Relaxed structures: SrPt4Ga2

Films of SrPt4Ga2 with (001) faces were cut to different thicknesses. Each has the bulk's composition, and bare surfaces. Indices refer to the conventional cell of the ordered crystal (P42/mnm). The in-plane lattice was held at the bulk's, and all atoms relaxed.

SrPt4Ga2 (P42/mnm), relaxed in PBEsol:
{"group": "P4_2/mnm", "cell": {"a": 7.802, "c": 4.001}, "sites": [["Ga", "4f", 0.2252, 0.7748, 0.5], ["Pt", "8i", 0.0842, 0.3395, 0.5], ["Sr", "2a", 0, 0, 0]]}

The (001) surface of SrPt4Ga2 (P42/mnm), 4.0 Å film, relaxed in r2SCAN:
14
Lattice="7.8704 0 0 0 7.8704 0 0 0 15.0009" pbc="T T F"
Ga 6.427 1.443 6.215
Ga 1.443 6.427 6.215
Sr 3.935 3.935 6.301
Pt 2.465 0.65 6.828
Pt 0.65 2.465 6.828
Pt 7.22 5.405 6.828
Pt 5.405 7.22 6.828
Pt 4.585 1.47 8.173
Pt 6.401 3.285 8.173
Pt 1.47 4.585 8.173
Pt 3.285 6.401 8.173
Sr 0 0 8.7
Ga 2.492 2.492 8.786
Ga 5.378 5.378 8.786

The (001) surface of SrPt4Ga2 (P42/mnm), 4.0 Å film, relaxed in PBEsol:
14
Lattice="7.8022 0 0 0 7.8022 0 0 0 15.0009" pbc="T T F"
Ga 6.397 1.405 6.206
Ga 1.405 6.397 6.206
Sr 3.901 3.901 6.333
Pt 2.475 0.668 6.805
Pt 0.668 2.475 6.805
Pt 7.134 5.327 6.805
Pt 5.327 7.134 6.805
Pt 4.569 1.426 8.196
Pt 6.377 3.233 8.196
Pt 1.426 4.569 8.196
Pt 3.233 6.377 8.196
Sr 0 0 8.668
Ga 2.496 2.496 8.795
Ga 5.306 5.306 8.795

The (001) surface of SrPt4Ga2 (P42/mnm), 6.0 Å film, relaxed in r2SCAN:
21
Lattice="7.8704 0 0 0 7.8704 0 0 0 17.0017" pbc="T T F"
Sr 3.935 3.935 6.399
Ga 6.265 1.606 6.462
Ga 1.606 6.265 6.462
Pt 2.603 0.626 6.633
Pt 0.626 2.603 6.633
Pt 7.244 5.267 6.633
Pt 5.267 7.244 6.633
Sr 0 0 8.501
Pt 4.558 1.368 8.501
Ga 2.225 2.225 8.501
Pt 6.502 3.313 8.501
Pt 1.368 4.558 8.501
Ga 5.646 5.646 8.501
Pt 3.313 6.502 8.501
Pt 2.603 0.626 10.369
Pt 0.626 2.603 10.369
Pt 7.244 5.267 10.369
Pt 5.267 7.244 10.369
Ga 6.265 1.606 10.539
Ga 1.606 6.265 10.539
Sr 3.935 3.935 10.603

The (001) surface of SrPt4Ga2 (P42/mnm), 6.0 Å film, relaxed in PBEsol:
21
Lattice="7.8022 0 0 0 7.8022 0 0 0 17.0017" pbc="T T F"
Sr 3.901 3.901 6.415
Ga 6.223 1.58 6.45
Ga 1.58 6.223 6.45
Pt 2.604 0.639 6.626
Pt 0.639 2.604 6.626
Pt 7.163 5.198 6.626
Pt 5.198 7.163 6.626
Sr 0 0 8.501
Pt 4.538 1.328 8.501
Ga 2.216 2.216 8.501
Pt 6.475 3.264 8.501
Pt 1.328 4.538 8.501
Ga 5.586 5.586 8.501
Pt 3.264 6.475 8.501
Pt 2.604 0.639 10.376
Pt 0.639 2.604 10.376
Pt 7.163 5.198 10.376
Pt 5.198 7.163 10.376
Ga 6.223 1.58 10.551
Sr 3.901 3.901 10.587
Ga 1.58 6.223 10.551

The (001) surface of SrPt4Ga2 (P42/mnm), 8.0 Å film, relaxed in r2SCAN:
28
Lattice="7.8704 0 0 0 7.8704 0 0 0 19.0026" pbc="T T F"
Ga 6.29 1.58 6.393
Ga 1.58 6.29 6.393
Sr 3.935 3.935 6.472
Pt 2.59 0.648 6.654
Pt 0.648 2.59 6.654
Pt 7.223 5.28 6.654
Pt 5.28 7.223 6.654
Pt 4.555 1.348 8.429
Pt 6.523 3.316 8.429
Pt 1.348 4.555 8.429
Pt 3.316 6.523 8.429
Sr 0 0 8.486
Ga 2.177 2.177 8.609
Ga 5.693 5.693 8.609
Ga 6.113 1.758 10.394
Ga 1.758 6.113 10.394
Sr 3.935 3.935 10.516
Pt 2.587 0.619 10.574
Pt 0.619 2.587 10.574
Pt 7.251 5.283 10.574
Pt 5.283 7.251 10.574
Pt 4.583 1.345 12.349
Pt 6.525 3.287 12.349
Pt 1.345 4.583 12.349
Pt 3.287 6.525 12.349
Sr 0 0 12.53
Ga 2.355 2.355 12.61
Ga 5.516 5.516 12.61

The (001) surface of SrPt4Ga2 (P42/mnm), 8.0 Å film, relaxed in PBEsol:
28
Lattice="7.8022 0 0 0 7.8022 0 0 0 19.0026" pbc="T T F"
Ga 6.246 1.556 6.39
Ga 1.556 6.246 6.39
Sr 3.901 3.901 6.499
Pt 2.591 0.658 6.642
Pt 0.658 2.591 6.642
Pt 7.144 5.211 6.642
Pt 5.211 7.144 6.642
Pt 4.531 1.307 8.442
Pt 6.496 3.272 8.442
Pt 1.307 4.531 8.442
Pt 3.272 6.496 8.442
Sr 0 0 8.485
Ga 2.166 2.166 8.602
Ga 5.636 5.636 8.602
Ga 6.068 1.735 10.401
Ga 1.735 6.068 10.401
Sr 3.901 3.901 10.518
Pt 2.594 0.63 10.56
Pt 0.63 2.594 10.56
Pt 7.173 5.208 10.56
Pt 5.208 7.173 10.56
Pt 4.559 1.31 12.36
Pt 6.492 3.243 12.36
Pt 1.31 4.559 12.36
Pt 3.243 6.492 12.36
Sr 0 0 12.504
Ga 2.345 2.345 12.612
Ga 5.457 5.457 12.612

The (001) surface of SrPt4Ga2 (P42/mnm), 10.0 Å film, relaxed in r2SCAN:
35
Lattice="7.8704 0 0 0 7.8704 0 0 0 21.0034" pbc="T T F"
Ga 6.29 1.581 6.42
Sr 3.935 3.935 6.43
Ga 1.581 6.29 6.42
Pt 2.599 0.646 6.658
Pt 0.646 2.599 6.658
Pt 7.224 5.272 6.658
Pt 5.272 7.224 6.658
Sr 0 0 8.546
Pt 4.569 1.338 8.454
Pt 6.533 3.301 8.454
Pt 1.338 4.569 8.454
Pt 3.301 6.533 8.454
Ga 2.186 2.186 8.583
Ga 5.684 5.684 8.583
Pt 2.66 0.607 10.502
Ga 6.064 1.806 10.502
Pt 0.607 2.66 10.502
Sr 3.935 3.935 10.502
Pt 7.263 5.21 10.502
Ga 1.806 6.064 10.502
Pt 5.21 7.263 10.502
Ga 2.186 2.186 12.42
Ga 5.684 5.684 12.42
Sr 0 0 12.457
Pt 4.569 1.338 12.549
Pt 6.533 3.301 12.549
Pt 1.338 4.569 12.549
Pt 3.301 6.533 12.549
Pt 2.599 0.646 14.345
Pt 0.646 2.599 14.345
Pt 7.224 5.272 14.345
Pt 5.272 7.224 14.345
Ga 6.29 1.581 14.584
Sr 3.935 3.935 14.574
Ga 1.581 6.29 14.584

The (001) surface of SrPt4Ga2 (P42/mnm), 10.0 Å film, relaxed in PBEsol:
35
Lattice="7.8022 0 0 0 7.8022 0 0 0 21.0034" pbc="T T F"
Ga 6.25 1.552 6.413
Ga 1.552 6.25 6.413
Sr 3.901 3.901 6.456
Pt 2.599 0.658 6.648
Pt 0.658 2.599 6.648
Pt 7.144 5.203 6.648
Pt 5.203 7.144 6.648
Pt 4.545 1.301 8.46
Pt 6.501 3.257 8.46
Pt 1.301 4.545 8.46
Pt 3.257 6.501 8.46
Sr 0 0 8.551
Ga 2.174 2.174 8.583
Ga 5.629 5.629 8.583
Pt 2.653 0.614 10.502
Ga 6.017 1.785 10.502
Pt 0.614 2.653 10.502
Sr 3.901 3.901 10.502
Pt 7.188 5.149 10.502
Ga 1.785 6.017 10.502
Pt 5.149 7.188 10.502
Ga 2.174 2.174 12.42
Ga 5.629 5.629 12.42
Sr 0 0 12.453
Pt 4.545 1.301 12.544
Pt 6.501 3.257 12.544
Pt 1.301 4.545 12.544
Pt 3.257 6.501 12.544
Pt 2.599 0.658 14.356
Pt 0.658 2.599 14.356
Pt 7.144 5.203 14.356
Pt 5.203 7.144 14.356
Sr 3.901 3.901 14.547
Ga 6.25 1.552 14.59
Ga 1.552 6.25 14.59
